Relaxed structures: Ga5P4As

In Ga5P4As, every Ga atom was replaced by Al or In. Each began in the structure of Ga5P4As, and the atoms and the lattice relaxed within its symmetry.

Al5P4As (R3m), relaxed in PBE (VASP):
{"group": "R3m", "cell": {"a": 3.924, "c": 48.068}, "sites": [["Al", "3a", 0, 0, 0.0008], ["Al", "3a", 0, 0, 0.1983], ["Al", "3a", 0, 0, 0.4], ["Al", "3a", 0, 0, 0.6017], ["Al", "3a", 0, 0, 0.7992], ["As", "3a", 0, 0, 0.2498], ["P", "3a", 0, 0, 0.0504], ["P", "3a", 0, 0, 0.4496], ["P", "3a", 0, 0, 0.6513], ["P", "3a", 0, 0, 0.8488]]}

In5P4As (R3m), relaxed in PBE (VASP):
{"group": "R3m", "cell": {"a": 4.246, "c": 52.006}, "sites": [["As", "3a", 0, 0, 0.7502], ["In", "3a", 0, 0, 0.2008], ["In", "3a", 0, 0, 0.3984], ["In", "3a", 0, 0, 0.6], ["In", "3a", 0, 0, 0.8016], ["In", "3a", 0, 0, 0.9992], ["P", "3a", 0, 0, 0.1511], ["P", "3a", 0, 0, 0.3488], ["P", "3a", 0, 0, 0.5503], ["P", "3a", 0, 0, 0.9496]]}

Al5P4As (R3m), held on the lattice of Ga5P4As, relaxed in PBE (VASP):
{"group": "R3m", "cell": {"a": 3.926, "c": 48.084}, "sites": [["Al", "3a", 0, 0, 0.0008], ["Al", "3a", 0, 0, 0.1983], ["Al", "3a", 0, 0, 0.4], ["Al", "3a", 0, 0, 0.6017], ["Al", "3a", 0, 0, 0.7992], ["As", "3a", 0, 0, 0.2498], ["P", "3a", 0, 0, 0.0504], ["P", "3a", 0, 0, 0.4496], ["P", "3a", 0, 0, 0.6513], ["P", "3a", 0, 0, 0.8488]]}
